Orthorhombic Li2MnSiO4 from first principles

The starting structure is Crystallography Open Database 2236685.

VASP relaxed the atoms and the lattice in PBE+U, with PBE PAW potentials (Li_sv, O, Si, Mn_pv), a 520 eV cutoff, Gaussian smearing of 0.05 eV, U = 3.9 eV on Mn d and 4×4×5 k-points along the computed cell's own vectors. r2SCAN was run once at that geometry, with no U, from the same starting spins. The spins are collinear and spin–orbit coupling is left out, so no moment has an orbital part. An atom's moment is the part within a sphere round it, so the atoms' moments needn't add up to the cell's. In a test, such moments on V to Ni lay typically 0.2 to 0.4 μB from measured ordered moments. In a test, a search of spin orders like the one below ended with antiparallel spins for three in four known antiferromagnets, and with parallel ones for seven in eight ferromagnets.

Computing times, on virtual CPUs of a shared Intel Xeon server
Method | k-points | Work | Runs | Total CPU time
PBE+U (VASP) | 4×4×5 | 1 cell of 16 atoms, relaxed | 4 | 18 min
r2SCAN (VASP) | 4×4×5 | 1 cell of 16 atoms, fixed geometry | 1 | 12 min
A total includes any relaxation, mostly from another method's geometry, and further runs for band edges, spin states, other properties or references, whose cells and meshes can differ.

The PBE+U formation energy is against the pure elements, each relaxed by the same method but with no U on Mn. It includes the fitted corrections of Wang et al. (2021) that the Materials Project uses: −0.687 eV for each O and −1.668 eV for each Mn. In a test on known compounds, such values lay typically 0.05 eV per atom from measured enthalpies, and over 0.18 in one case of ten. It doesn't show whether the crystal is stable against other compounds.

The crystal is orthorhombic (Pmn21). Its 16-atom cell in JSON:
{"lattice_angstrom": [[6.3693, 0.0, 0.0], [0.0, 5.4256, 0.0], [0.0, 0.0, 5.0353]], "species": ["Li", "Li", "Li", "Li", "O", "O", "O", "O", "O", "O", "O", "O", "Si", "Si", "Mn", "Mn"], "fractional": [[0.7508, 0.8316, 0.9931], [0.7492, 0.1684, 0.4931], [0.2492, 0.8316, 0.9931], [0.2508, 0.1684, 0.4931], [0.5, 0.6894, 0.1578], [0.0, 0.3106, 0.6578], [0.5, 0.3854, 0.5794], [0.0, 0.6146, 0.0794], [0.788, 0.1788, 0.0998], [0.712, 0.8212, 0.5998], [0.212, 0.1788, 0.0998], [0.288, 0.8212, 0.5998], [0.0, 0.3203, 0.9861], [0.5, 0.6797, 0.4861], [0.5, 0.3342, 0.9959], [0.0, 0.6658, 0.4959]]}

Spin moments in μB, in the same order of atoms:
PBE+U: 0.00 0.00 0.00 0.00 0.03 −0.03 0.03 −0.03 0.02 −0.02 0.02 −0.02 0.00 0.00 4.59 −4.59
r2SCAN: 0.00 0.00 0.00 0.00 0.05 −0.05 0.04 −0.04 0.03 −0.03 0.03 −0.03 0.00 0.00 4.50 −4.50

Property | Method and value
Net spin moment of the 16-atom cell | PBE+U gives 0.00 μB, r2SCAN gives 0.00 μB
Formation energy | PBE+U gives −2.702 eV/atom
Volume | PBE+U gives 10.88 Å³ per atom

In PBE+U the state given has antiparallel spins that cancel, and a gap at the computed k-points. Its spins started with sizes of 5 μB on Mn. The crystal was first relaxed from a start with parallel spins, and one other pattern of signs was then tried at that geometry. That lay 2 meV per atom of Mn below the first state, so it was relaxed in its turn and is the one given. The first had parallel spins, with a net moment of 10.00 μB for this cell. So small a difference leaves the true order open. The relaxation kept the symmetry of the atoms and their starting spins. Any distortions of under 0.02 Å were then averaged out.

The measured lattice constant a is 6.3133 Å at 295 K (Sato et al., 2012), while PBE+U gives 6.369 Å. The measured lattice constant b is 5.3677 Å at 295 K (Sato et al., 2012), while PBE+U gives 5.426 Å. The measured lattice constant c is 4.9685 Å at 295 K (Sato et al., 2012), while PBE+U gives 5.035 Å.